Relaxed structures: NiCu2

In NiCu2, every Ni atom was replaced by Rh, Ir or Pt. Each began in the structure of NiCu2, and the atoms and the lattice relaxed within its symmetry.

NiCu2 (P-62m), relaxed in r2SCAN:
{"group": "P-62m", "cell": {"a": 6.875, "c": 2.452}, "sites": [["Cu", "3f", 0, 0.3603, 0], ["Cu", "3g", 0, 0.6936, 0.5], ["Ni", "1a", 0, 0, 0], ["Ni", "2d", "1/3", "2/3", 0.5]]}

NiCu2 (P-62m), relaxed in PBEsol:
{"group": "P-62m", "cell": {"a": 6.853, "c": 2.446}, "sites": [["Cu", "3f", 0, 0.3606, 0], ["Cu", "3g", 0, 0.6939, 0.5], ["Ni", "1a", 0, 0, 0], ["Ni", "2d", "1/3", "2/3", 0.5]]}

NiCu2 (P-62m), relaxed in r2SCAN+rVV10:
{"group": "P-62m", "cell": {"a": 6.848, "c": 2.442}, "sites": [["Cu", "3f", 0, 0.3602, 0], ["Cu", "3g", 0, 0.6935, 0.5], ["Ni", "1a", 0, 0, 0], ["Ni", "2d", "1/3", "2/3", 0.5]]}

NiCu2 (P-62m), relaxed in HSE06:
{"group": "P-62m", "cell": {"a": 6.938, "c": 2.484}, "sites": [["Cu", "3f", 0, 0.3604, 0], ["Cu", "3g", 0, 0.694, 0.5], ["Ni", "1a", 0, 0, 0], ["Ni", "2d", "1/3", "2/3", 0.5]]}

RhCu2 (P-62m), spin-polarized, unstable to distortion according to a learned potential, relaxed in PBEsol:
{"group": "P-62m", "cell": {"a": 7.181, "c": 2.516}, "sites": [["Cu", "3f", 0, 0.3612, 0], ["Cu", "3g", 0, 0.6936, 0.5], ["Rh", "1a", 0, 0, 0], ["Rh", "2d", "1/3", "2/3", 0.5]]}

RhCu2 (P-62m), spin-polarized, unstable to distortion according to a learned potential, relaxed in r2SCAN+rVV10:
{"group": "P-62m", "cell": {"a": 7.19, "c": 2.521}, "sites": [["Cu", "3f", 0, 0.3603, 0], ["Cu", "3g", 0, 0.6928, 0.5], ["Rh", "1a", 0, 0, 0], ["Rh", "2d", "1/3", "2/3", 0.5]]}

RhCu2 (P-62m), spin-polarized, unstable to distortion according to a learned potential, relaxed in HSE06 (doubtful):
{"group": "P-62m", "cell": {"a": 7.309, "c": 2.535}, "sites": [["Cu", "3f", 0, 0.3597, 0], ["Cu", "3g", 0, 0.6925, 0.5], ["Rh", "1a", 0, 0, 0], ["Rh", "2d", "1/3", "2/3", 0.5]]}

IrCu2 (P-62m), unstable to distortion according to a learned potential, relaxed in PBEsol:
{"group": "P-62m", "cell": {"a": 7.279, "c": 2.501}, "sites": [["Cu", "3f", 0, 0.363, 0], ["Cu", "3g", 0, 0.6947, 0.5], ["Ir", "1a", 0, 0, 0], ["Ir", "2d", "1/3", "2/3", 0.5]]}

IrCu2 (P-62m), unstable to distortion according to a learned potential, relaxed in r2SCAN+rVV10:
{"group": "P-62m", "cell": {"a": 7.292, "c": 2.498}, "sites": [["Cu", "3f", 0, 0.3629, 0], ["Cu", "3g", 0, 0.6945, 0.5], ["Ir", "1a", 0, 0, 0], ["Ir", "2d", "1/3", "2/3", 0.5]]}

IrCu2 (P-62m), unstable to distortion according to a learned potential, relaxed in HSE06:
{"group": "P-62m", "cell": {"a": 7.437, "c": 2.472}, "sites": [["Cu", "3f", 0, 0.3629, 0], ["Cu", "3g", 0, 0.6945, 0.5], ["Ir", "1a", 0, 0, 0], ["Ir", "2d", "1/3", "2/3", 0.5]]}

PtCu2 (P-62m), unstable to distortion according to a learned potential, relaxed in r2SCAN:
{"group": "P-62m", "cell": {"a": 7.194, "c": 2.666}, "sites": [["Cu", "3f", 0, 0.3652, 0], ["Cu", "3g", 0, 0.696, 0.5], ["Pt", "1a", 0, 0, 0], ["Pt", "2d", "1/3", "2/3", 0.5]]}

PtCu2 (P-62m), unstable to distortion according to a learned potential, relaxed in PBEsol:
{"group": "P-62m", "cell": {"a": 7.163, "c": 2.646}, "sites": [["Cu", "3f", 0, 0.3646, 0], ["Cu", "3g", 0, 0.6957, 0.5], ["Pt", "1a", 0, 0, 0], ["Pt", "2d", "1/3", "2/3", 0.5]]}

PtCu2 (P-62m), unstable to distortion according to a learned potential, relaxed in r2SCAN+rVV10:
{"group": "P-62m", "cell": {"a": 7.165, "c": 2.654}, "sites": [["Cu", "3f", 0, 0.3647, 0], ["Cu", "3g", 0, 0.6958, 0.5], ["Pt", "1a", 0, 0, 0], ["Pt", "2d", "1/3", "2/3", 0.5]]}

PtCu2 (P-62m), unstable to distortion according to a learned potential, relaxed in HSE06:
{"group": "P-62m", "cell": {"a": 7.253, "c": 2.677}, "sites": [["Cu", "3f", 0, 0.3646, 0], ["Cu", "3g", 0, 0.696, 0.5], ["Pt", "1a", 0, 0, 0], ["Pt", "2d", "1/3", "2/3", 0.5]]}

PtCu2 (P-62m), held on the lattice of NiCu2, relaxed in r2SCAN:
{"group": "P-62m", "cell": {"a": 6.875, "c": 2.453}, "sites": [["Cu", "3f", 0, 0.3592, 0], ["Cu", "3g", 0, 0.6916, 0.5], ["Pt", "1a", 0, 0, 0], ["Pt", "2d", "1/3", "2/3", 0.5]]}

PtCu2 (P-62m), held on the lattice of NiCu2, relaxed in PBEsol:
{"group": "P-62m", "cell": {"a": 6.853, "c": 2.446}, "sites": [["Cu", "3f", 0, 0.3595, 0], ["Cu", "3g", 0, 0.6918, 0.5], ["Pt", "1a", 0, 0, 0], ["Pt", "2d", "1/3", "2/3", 0.5]]}

PtCu2 (P-62m), held on the lattice of NiCu2, relaxed in r2SCAN+rVV10:
{"group": "P-62m", "cell": {"a": 6.848, "c": 2.442}, "sites": [["Cu", "3f", 0, 0.359, 0], ["Cu", "3g", 0, 0.6914, 0.5], ["Pt", "1a", 0, 0, 0], ["Pt", "2d", "1/3", "2/3", 0.5]]}

PtCu2 (P-62m), held on the lattice of NiCu2, relaxed in HSE06:
{"group": "P-62m", "cell": {"a": 6.939, "c": 2.484}, "sites": [["Cu", "3f", 0, 0.3596, 0], ["Cu", "3g", 0, 0.6921, 0.5], ["Pt", "1a", 0, 0, 0], ["Pt", "2d", "1/3", "2/3", 0.5]]}
